Relaxed structures: CoSb3

In CoSb3, every Co atom was replaced by Rh or Ir. Each began in the structure of CoSb3, and the atoms and the lattice relaxed within its symmetry.

CoSb3 (Im-3), relaxed in SCAN (VASP):
{"group": "Im-3", "cell": {"a": 9.002}, "sites": [["Co", "8c", 0.25, 0.25, 0.25], ["Sb", "24g", 0, 0.3324, 0.1597]]}

RhSb3 (Im-3), relaxed in r2SCAN (VASP):
{"group": "Im-3", "cell": {"a": 9.309}, "sites": [["Rh", "8c", 0.25, 0.25, 0.25], ["Sb", "24g", 0, 0.3396, 0.1545]]}

RhSb3 (Im-3), relaxed in SCAN (VASP):
{"group": "Im-3", "cell": {"a": 9.253}, "sites": [["Rh", "8c", 0.25, 0.25, 0.25], ["Sb", "24g", 0, 0.3385, 0.1554]]}

IrSb3 (Im-3), relaxed in SCAN (VASP):
{"group": "Im-3", "cell": {"a": 9.255}, "sites": [["Ir", "8c", 0.25, 0.25, 0.25], ["Sb", "24g", 0, 0.3382, 0.1546]]}

RhSb3 (Im-3), held on the lattice of CoSb3, relaxed in r2SCAN (VASP):
{"group": "Im-3", "cell": {"a": 9.052}, "sites": [["Rh", "8c", 0.25, 0.25, 0.25], ["Sb", "24g", 0, 0.1542, 0.3395]]}

RhSb3 (Im-3), held on the lattice of CoSb3, relaxed in PBE (VASP):
{"group": "Im-3", "cell": {"a": 9.111}, "sites": [["Rh", "8c", 0.25, 0.25, 0.25], ["Sb", "24g", 0, 0.1546, 0.3397]]}

RhSb3 (Im-3), held on the lattice of CoSb3, relaxed in SCAN (VASP):
{"group": "Im-3", "cell": {"a": 9.001}, "sites": [["Rh", "8c", 0.25, 0.25, 0.25], ["Sb", "24g", 0, 0.1548, 0.3387]]}
